PbGeZr2O6 (P4/mmm)

This crystal was modelled from PbGeHf2O6 (P4/mmm; itself made from PbTiO3 by substitution) by replacing Hf by Zr.

PBEsol: plane-wave DFT (Quantum ESPRESSO), gave the structure
PBE0@PBE: hybrid DFT (GPAW), at the PBEsol geometry
SevenNet-l3i5: machine-learned potential, relaxed for itself
r2SCAN: meta-GGA DFT (VASP), at the PBEsol geometry

Computing times, on virtual CPUs of a shared server
Method | k-points | One run
PBEsol (Quantum ESPRESSO) | 6×6×3 | 1.8 min on 2 CPUs
r2SCAN (VASP) | 6×6×3 | not given
PBE0@PBE (GPAW) | 4×4×2 | not given
SevenNet-l3i5 | n/a | under 1 s on 1 CPU
One run is the wall time to compute the 10-atom cell from scratch, at fixed geometry with those k-points, plus any analysis of its bands, orbitals and charges, which differs between methods.

A machine-learned potential finds that this structure, once disturbed, distorts and gains at least 202 meV per atom. Spin-orbit coupling is left out of the properties listed below, though the crystal holds Pb.

The crystal is tetragonal, P4/mmm (No. 123), with a = 4.115 Å, c = 8.226 Å. Its sites are O 4i (0, 1/2, 0.245), 1c (1/2, 1/2, 0), 1d (1/2, 1/2, 1/2); Ge 1a (0, 0, 0); Zr 2h (1/2, 1/2, 0.247); Pb 1b (0, 0, 1/2). Zr has 6 O at 2.03 to 2.09 Å.

Band gap (eV): PBEsol gives 1.79, PBE0@PBE gives 3.80, r2SCAN gives 2.18
Formation energy (eV/atom): PBEsol gives −2.305, SevenNet-l3i5 gives −2.164
Volume per atom (Å³): PBEsol gives 13.93, SevenNet-l3i5 gives 14.58

In PBEsol the gap is nearly direct; the valence edge is mainly O p; the conduction edge is mainly Ge p and Pb p.

At 0 K, SevenNet-l3i5 finds it unstable, with imaginary vibration at the zone centre (down to 231i cm⁻¹).